Crystal record: Ca3Sc2O6 (I4/mmm)

Ca3Sc2O6 was built from Ca3Ga2O6 (I4/mmm) by replacing Ga by Sc.

HSE06: hybrid DFT (VASP), gave the structure
r2SCAN: meta-GGA DFT (VASP), relaxed for itself
MACE-MPA-0: machine-learned potential, relaxed for itself

Computing times, on virtual CPUs of a shared AMD EPYC server
Method | k-points | One run
HSE06 (VASP) | 4×4×4 | 21 min on 16 CPUs
r2SCAN (VASP) | 6×6×6 | 4 min on 1 CPU
DD-PBE0 (VASP) | 4×4×4 | 12 min on 16 CPUs
MACE-MPA-0 | n/a | under 1 s on 1 CPU
One run is the wall time to compute the 11-atom cell from scratch, at fixed geometry with those k-points, plus any analysis of its bands, orbitals and charges, which differs between methods. One run of DD-PBE0 (VASP) leaves out the run for its permittivity. Semilocal runs correct the energies, forces and stresses of HSE06 (VASP) for a coarse k-mesh, and a single run's time leaves them out.

A machine-learned potential finds that this structure, once disturbed, distorts and gains at least 46 meV per atom. The HSE06 k-mesh is coarse, which can put its gap about 0.05 eV off.

The crystal is tetragonal (I4/mmm). Its primitive cell in fractional coordinates:
a, b, c = 3.994, 3.994, 9.933 Å; α, β, γ = 101.6°, 78.4°, 90°
O 0.2971 0.7029 0.4058
O 0.7029 0.2971 0.5942
O 0.5804 0.9196 0.8392
O 0.4196 0.0804 0.1608
O 0.0804 0.4196 0.8392
O 0.9196 0.5804 0.1608
Ca 0 0 0
Ca 0.1819 0.8181 0.6361
Ca 0.8181 0.1819 0.3639
Sc 0.3991 0.6009 0.2018
Sc 0.6009 0.3991 0.7982

Sc has 5 O at 1.94 to 2.03 Å.

Band gap (eV): HSE06 gives 4.42, r2SCAN gives 3.37
Formation energy (eV/atom): HSE06 gives −3.212, r2SCAN gives −3.373, MACE-MPA-0 gives −3.224
Volume per atom (Å³): HSE06 gives 13.81, r2SCAN gives 13.82, MACE-MPA-0 gives 14.15
Harmonic-mean electron mass (m_e): r2SCAN gives 1.502
Harmonic-mean hole mass (m_e): r2SCAN gives 1.25
Highest TO phonon at Γ (cm⁻¹): MACE-MPA-0 gives 710

In HSE06 the gap is direct; the valence edge is mainly O p; the conduction edge is mainly Sc d and Ca d.

At 0 K, PBEsol in the program VASP finds it unstable, with imaginary vibration at the zone centre (down to 106i cm⁻¹).